Relaxed structures: GeO2

A uniaxial stress strained GeO2 along [1-100]. Positive strain is tensile. The atoms and the rest of the lattice relaxed, so that the only stress is the imposed one.

GeO2 (P3121), relaxed in HSE06 (VASP):
{"group": "P3_121", "cell": {"a": 5.064, "c": 5.692}, "sites": [["Ge", "3a", 0, 0.4556, "2/3"], ["O", "6c", 0.1067, 0.7051, 0.4293]]}

GeO2 (P3121), -0.75% uniaxial strain along [1-100], relaxed in HSE06 (VASP):
{"group": "C2", "cell": {"a": 8.712, "b": 5.07, "c": 5.7, "beta": 90.0}, "sites": [["Ge", "2a", 0, 0.4561, 0], ["Ge", "4c", 0.2274, 0.7723, 0.6661], ["O", "4c", 0.0517, 0.6514, 0.7614], ["O", "4c", 0.1487, 0.2548, 0.0947], ["O", "4c", 0.1998, 0.0934, 0.5696]]}

GeO2 (P3121), -0.75% uniaxial strain along [1-100], relaxed in PBEsol (VASP):
{"group": "C2", "cell": {"a": 8.574, "b": 4.998, "c": 5.698, "beta": 90.0}, "sites": [["Ge", "2a", 0, 0.5486, 0], ["Ge", "4c", 0.2249, 0.2252, 0.334], ["O", "4c", 0.0431, 0.3502, 0.2464], ["O", "4c", 0.1538, 0.7568, 0.9132], ["O", "4c", 0.1957, 0.8934, 0.4228]]}

GeO2 (P3121), -0.75% uniaxial strain along [1-100], relaxed in r2SCAN (VASP):
{"group": "C2", "cell": {"a": 8.576, "b": 5.001, "c": 5.688, "beta": 90.03}, "sites": [["Ge", "2a", 0, 0.5494, 0], ["Ge", "4c", 0.2246, 0.2248, 0.3341], ["O", "4c", 0.044, 0.3506, 0.245], ["O", "4c", 0.1535, 0.7554, 0.9118], ["O", "4c", 0.1963, 0.8946, 0.4241]]}

GeO2 (P3121), +0.75% uniaxial strain along [1-100], relaxed in HSE06 (VASP):
{"group": "C2", "cell": {"a": 8.844, "b": 5.055, "c": 5.687, "beta": 90.07}, "sites": [["Ge", "2a", 0, 0.5446, 0], ["Ge", "4c", 0.2288, 0.2281, 0.3326], ["O", "4c", 0.0556, 0.3479, 0.2361], ["O", "4c", 0.1457, 0.7469, 0.9025], ["O", "4c", 0.2025, 0.9048, 0.4271]]}

GeO2 (P3121), +0.75% uniaxial strain along [1-100], relaxed in PBEsol (VASP):
{"group": "C2", "cell": {"a": 8.704, "b": 4.976, "c": 5.685, "beta": 90.01}, "sites": [["Ge", "2a", 0, 0.4503, 0], ["Ge", "4c", 0.2259, 0.7744, 0.6674], ["O", "4c", 0.0465, 0.651, 0.7557], ["O", "4c", 0.151, 0.2408, 0.0891], ["O", "4c", 0.1987, 0.1087, 0.5802]]}

GeO2 (P3121), +0.75% uniaxial strain along [1-100], relaxed in r2SCAN (VASP):
{"group": "C2", "cell": {"a": 8.706, "b": 4.976, "c": 5.674, "beta": 90.04}, "sites": [["Ge", "2a", 0, 0.4494, 0], ["Ge", "4c", 0.2254, 0.7747, 0.6674], ["O", "4c", 0.0473, 0.6506, 0.7571], ["O", "4c", 0.1508, 0.2422, 0.0905], ["O", "4c", 0.1994, 0.1078, 0.579]]}

GeO2 (P3121), +1.5% uniaxial strain along [1-100], relaxed in HSE06 (VASP):
{"group": "C2", "cell": {"a": 8.91, "b": 5.044, "c": 5.68, "beta": 90.12}, "sites": [["Ge", "2a", 0, 0.5452, 0], ["Ge", "4c", 0.2295, 0.2282, 0.332], ["O", "4c", 0.0576, 0.3476, 0.2346], ["O", "4c", 0.1441, 0.7481, 0.9007], ["O", "4c", 0.2038, 0.9035, 0.4253]]}

GeO2 (P3121), +1.5% uniaxial strain along [1-100], relaxed in PBEsol (VASP):
{"group": "C2", "cell": {"a": 8.768, "b": 4.963, "c": 5.678, "beta": 90.0}, "sites": [["Ge", "2a", 0, 0.4496, 0], ["Ge", "4c", 0.2265, 0.7742, 0.6682], ["O", "4c", 0.0483, 0.6516, 0.7568], ["O", "4c", 0.1495, 0.2392, 0.0905], ["O", "4c", 0.2005, 0.1102, 0.5822]]}

GeO2 (P3121), +1.5% uniaxial strain along [1-100], relaxed in r2SCAN (VASP):
{"group": "C2", "cell": {"a": 8.771, "b": 4.964, "c": 5.667, "beta": 90.03}, "sites": [["Ge", "2a", 0, 0.4488, 0], ["Ge", "4c", 0.2261, 0.7746, 0.6681], ["O", "4c", 0.0491, 0.6511, 0.7582], ["O", "4c", 0.1493, 0.2408, 0.0919], ["O", "4c", 0.201, 0.1091, 0.5808]]}

GeO2 (P3121), +1.5% uniaxial strain along [1-100], other dimensions held, relaxed in HSE06 (VASP):
{"group": "C2", "cell": {"a": 8.91, "b": 5.068, "c": 5.696, "beta": 90.0}, "sites": [["Ge", "2a", 0, 0.5433, 0], ["Ge", "4c", 0.2297, 0.229, 0.3323], ["O", "4c", 0.0579, 0.3472, 0.2341], ["O", "4c", 0.1441, 0.7454, 0.9006], ["O", "4c", 0.2035, 0.9068, 0.4279]]}

GeO2 (P3121), +1.5% uniaxial strain along [1-100], other dimensions held, relaxed in PBEsol (VASP):
{"group": "C2", "cell": {"a": 8.768, "b": 4.988, "c": 5.692, "beta": 90.0}, "sites": [["Ge", "2a", 0, 0.5488, 0], ["Ge", "4c", 0.2268, 0.2263, 0.3322], ["O", "4c", 0.0487, 0.3485, 0.2428], ["O", "4c", 0.1495, 0.7581, 0.9092], ["O", "4c", 0.2001, 0.8927, 0.4197]]}

GeO2 (P3121), +1.5% uniaxial strain along [1-100], other dimensions held, relaxed in r2SCAN (VASP):
{"group": "C2", "cell": {"a": 8.771, "b": 4.989, "c": 5.681, "beta": 90.0}, "sites": [["Ge", "2a", 0, 0.5497, 0], ["Ge", "4c", 0.2265, 0.2259, 0.3323], ["O", "4c", 0.0496, 0.3489, 0.2413], ["O", "4c", 0.1492, 0.7567, 0.9078], ["O", "4c", 0.2008, 0.8937, 0.4209]]}
